Orthorhombic Mo2WH3 from first principles

Mo2WH3 was derived from WH (P63/mmc) by replacing 66.7% of the W by Mo in an ordered pattern.

How was it computed?
Structure relaxed by r2SCAN in our DFT code. Relaxed separately: the hybrid HSE06 (our DFT code) and PBEsol (our DFT code).

Computing times, on virtual CPUs of a shared AMD EPYC server
Method | k-points | One run
r2SCAN (our DFT code) | 7×7×7 | 40 s on 1 CPU
r2SCAN (VASP) | 7×7×7 | not given
PBEsol (our DFT code) | 7×7×7 | 23 s on 1 CPU
r2SCAN-L (VASP) | 7×7×7 | not given
r2SCAN+SOC (our DFT code) | 7×7×7 | 86 s on 1 CPU
HSE06 (our DFT code) | 7×7×7 | 65 s on 4 CPUs
RPA@r2SCAN (VASP) | n/a | not given
PBEsol+DMFT (w2dynamics) | 8×8×8 | not given
One run is the wall time to compute the 12-atom cell from scratch, at fixed geometry with those k-points, plus any analysis of its bands, orbitals and charges, which differs between methods. The RPA's time for a cell covers about twenty starts of its program, on the primitive cell and several k-meshes, which count as one run. DMFT's k-points and times are for primitive cells, which can have fewer atoms, and one run covers its bands and all the iterations of its loop.

HSE06 tends to make a metal's bands too wide and its moments too large, so a GGA is often nearer to measurement. The density of states is a broadened average over interpolated bands, and can be 20% or more from the value at the Fermi level itself.

Where are the atoms?
The crystal is orthorhombic (Cmcm). Its primitive cell in fractional coordinates:
a, b, c = 4.746, 5.048, 5.048 Å; α, β, γ = 60.01°, 90°, 90°
H 0 0.9998 0.9998
H 0 0.3333 0.3333
H 0 0.6668 0.6668
H 0.5 0.9998 0.9998
H 0.5 0.3333 0.3333
H 0.5 0.6668 0.6668
Mo 0.75 0.3339 0.6666
Mo 0.75 0.0001 0.3328
Mo 0.25 0.3328 0.0001
Mo 0.25 0.6666 0.3339
W 0.75 0.6665 0.0002
W 0.25 0.0002 0.6665

What is known of its stability?
At 0 K, r2SCAN finds no imaginary vibration at the zone centre. In r2SCAN it is unstable against its elements. The RPA's numerical error is about 5 meV per atom in a crystal with a clear gap and 15 in one without, or at times three times that, so it doesn't resolve smaller differences. Between two structures, the frozen 4f shell of W can add up to 5 meV per atom for each 1% by which their volumes differ. In RPA@r2SCAN (VASP), at the r2SCAN geometry, this crystal's formation energy from the elements is 0.109 eV/atom, and its energy of mixing from WH and MoH in the P63/mmc structure is 10.2 meV/atom.

What does the calculation predict?
Property | r2SCAN | HSE06 | PBEsol
Formation energy (eV/atom) | 0.068 | 0.078 | −0.058
Volume per atom (Å³) | 8.73 | 8.60 | 8.62
Bulk modulus (GPa) | n/a | 303 | 291
Density of states within 0.4 eV of E_F (states/eV per atom) | 0.42 | 0.33 | 0.44
Shear modulus (GPa) | n/a | 164 | 164
Debye temperature from elasticity (K) | n/a | 594 | 593

It has no band gap in r2SCAN, and the states at the Fermi level are mainly Mo d and W d. It has none in HSE06 either. The machine-learned potential MACE-MPA-0 disagrees on the shear modulus, giving 117 GPa. Dynamical mean-field theory (PBEsol+DMFT in w2dynamics; U = 3.2 eV and J = 0.53 eV on Mo d) describes the paramagnet at 600 K. Such results depend on U and J. The paramagnet is a Fermi liquid. It has a mass enhancement of 1.1 and no large unscreened d moment.